Relaxed structures: TeSe

Films of TeSe with (100) faces were cut to different thicknesses. Each has the bulk's composition, and bare surfaces. Indices refer to the conventional cell of the ordered crystal (C2). On the hexagonal axes of the simpler crystal in which Te and Se aren't told apart, (100) is of the type {0001}. The in-plane lattice was held at the bulk's, and all atoms relaxed.

The (100) surface of TeSe (C2), 5.6 Å film, relaxed in PBEsol (VASP):
6
Lattice="7.2356 0 0 0 4.1596 0 0 0 16.7398" pbc="T T F"
Te 1.043 0.694 6.697
Se 4.962 2.773 6.948
Te 3.615 0.693 8.37
Se 7.232 2.773 8.37
Se 2.267 2.773 9.792
Te 6.186 0.694 10.043

The (100) surface of TeSe (C2), 11.1 Å film, relaxed in PBEsol (VASP):
12
Lattice="7.2356 0 0 0 4.1596 0 0 0 22.3103" pbc="T T F"
Te 1.063 0.444 6.616
Se 4.896 2.861 6.951
Te 3.523 0.609 8.33
Se 7.22 2.96 8.419
Se 2.206 2.853 9.834
Te 6.077 0.672 10.186
Te 4.767 2.752 12.125
Se 1.403 0.773 12.476
Se 3.624 0.881 13.891
Te 0.086 2.689 13.98
Se 5.948 0.781 15.359
Te 2.545 2.524 15.695

The (100) surface of TeSe (C2), 16.7 Å film, relaxed in PBEsol (VASP):
18
Lattice="7.2356 0 0 0 4.1596 0 0 0 27.8808" pbc="T T F"
Se 4.59 2.451 6.52
Te 1.42 0.589 6.877
Te 3.924 0.671 8.202
Se 0.283 3.159 8.492
Se 2.809 2.519 10.084
Te 6.45 0.684 10.292
Te 4.581 2.766 12.021
Se 1.069 0.632 12.213
Se 3.612 1.142 13.94
Te 7.23 3.112 13.94
Se 6.155 0.632 15.668
Te 2.643 2.766 15.859
Te 0.775 0.684 17.589
Se 4.416 2.519 17.797
Se 6.942 3.159 19.389
Te 3.3 0.671 19.679
Te 5.804 0.589 21.004
Se 2.634 2.451 21.361

The (100) surface of TeSe (C2), 22.3 Å film, relaxed in PBEsol (VASP):
24
Lattice="7.2356 0 0 0 4.1596 0 0 0 33.4513" pbc="T T F"
Se 4.603 2.46 6.553
Te 1.419 0.552 6.875
Te 3.919 0.687 8.229
Se 0.312 3.105 8.493
Se 2.807 2.523 10.108
Te 6.458 0.644 10.285
Te 4.618 2.741 12.034
Se 1.078 0.584 12.217
Se 3.655 1.109 13.925
Te 0.036 3.055 13.953
Se 6.258 0.581 15.741
Te 2.685 2.757 15.818
Te 0.919 0.677 17.633
Se 4.581 2.661 17.71
Te 3.568 0.975 19.499
Se 7.185 3.188 19.527
Se 2.526 2.664 21.234
Te 6.221 0.661 21.418
Te 4.381 2.724 23.166
Se 0.797 0.443 23.343
Se 3.292 1.025 24.958
Te 6.921 2.767 25.223
Te 2.184 2.632 26.576
Se 6.236 0.38 26.898
